Pt2PdSi (Fmmm)

Pt2PdSi was modelled from Pt2PdAl (Fmmm) by replacing Al by Si.

The geometry is from r2SCAN (our DFT code, 500 eV cutoff) under symmetry constraints. Values from PBEsol (our DFT code) and the machine-learned potential MACE-MPA-0 follow a separate relaxation.

Computing times, on virtual CPUs of a shared AMD EPYC server
Method | k-points | One run
r2SCAN (our DFT code) | 9×9×9 | 2 min on 1 CPU
r2SCAN (VASP) | 9×9×9 | not given
PBEsol (our DFT code) | 9×9×9 | 58 s on 1 CPU
LAK (VASP) | 9×9×9 | not given
HSE06 (our DFT code) | 7×7×7 | 56 s on 6 CPUs
MACE-MPA-0 | n/a | under 1 s on 1 CPU
PBEsol+DMFT (w2dynamics) | 8×8×8 | not given
One run is the wall time to compute the 8-atom cell from scratch, at fixed geometry with those k-points, plus any analysis of its bands, orbitals and charges, which differs between methods. DMFT's k-points and times are for primitive cells, which can have fewer atoms, and one run covers its bands and all the iterations of its loop.

A machine-learned potential finds that this structure, once disturbed, distorts and gains at least 25 meV per atom. The density of states is a broadened average over interpolated bands, and can be 20% or more from the value at the Fermi level itself.

data_Pt2PdSi
_symmetry_space_group_name_H-M 'Fmmm'
_symmetry_Int_Tables_number 69
_cell_length_a 7.669
_cell_length_b 7.674
_cell_length_c 7.889
_cell_angle_alpha 90
_cell_angle_beta 90
_cell_angle_gamma 90
loop_
_atom_site_label
_atom_site_fract_x
_atom_site_fract_y
_atom_site_fract_z
Si1 0 0 0.2471
Pd1 0 0.3195 0
Pt1 0.25 0.25 0.25
Pt2 0.1842 0 0

Formation energy (eV/atom): r2SCAN gives −0.525, PBEsol gives −0.568, MACE-MPA-0 gives −0.522
Volume per atom (Å³): r2SCAN gives 14.51, PBEsol gives 14.27, MACE-MPA-0 gives 14.81
Density of states at E_F (states/eV per atom): r2SCAN gives 0.23, PBEsol gives 0.25
Highest phonon at Γ (cm⁻¹): PBEsol gives 372, MACE-MPA-0 gives 368

It has no band gap in r2SCAN, and the states at the Fermi level are mainly Pt d and Pd d. It has none in HSE06 either. Dynamical mean-field theory (PBEsol+DMFT in w2dynamics; U = 5.1 eV and J = 0.7 eV on Pd d) describes the paramagnet at 600 K. Such results depend on U and J. The paramagnet is a Fermi liquid. It has a mass enhancement of 1.0 and no large unscreened d moment.

At 0 K, PBEsol finds it unstable, with imaginary vibration at the zone centre (down to 70i cm⁻¹).